Relaxed structures: Cr2AlB2

In Cr2AlB2, one Al atom in 5 was replaced by Zn or Cd. All runs used one cell of 25 atoms, in which the atoms and the lattice relaxed.

Zn substituting for Al in Cr2AlB2 (Cmmm), 1 in 5, relaxed in PBEsol (VASP):
{"group": "C2/m", "cell": {"a": 6.495, "b": 10.973, "c": 6.494, "beta": 90.03}, "sites": [["Al", "4i", 0.1, 0.5, 0.8009], ["Al", "4i", 0.2008, 0, 0.5991], ["B", "4g", 0, 0.206, 0], ["B", "8j", 0.1, 0.2949, 0.8003], ["B", "8j", 0.1998, 0.2056, 0.5999], ["Cr", "4h", 0, 0.3518, 0.5], ["Cr", "8j", 0.1003, 0.1487, 0.3008], ["Cr", "8j", 0.1994, 0.3515, 0.1007], ["Zn", "2a", 0, 0, 0]]}

Cd substituting for Al in Cr2AlB2 (Cmmm), 1 in 5, relaxed in PBEsol (VASP):
{"group": "C2/m", "cell": {"a": 6.527, "b": 11.158, "c": 6.517, "beta": 90.07}, "sites": [["Al", "4i", 0.0962, 0.5, 0.2006], ["Al", "4i", 0.2025, 0, 0.4053], ["B", "4g", 0, 0.2114, 0], ["B", "8j", 0.1009, 0.2956, 0.2009], ["B", "8j", 0.1998, 0.2059, 0.4003], ["Cd", "2a", 0, 0, 0], ["Cr", "4h", 0, 0.3509, 0.5], ["Cr", "8j", 0.1006, 0.1514, 0.6965], ["Cr", "8j", 0.1977, 0.3493, 0.8979]]}
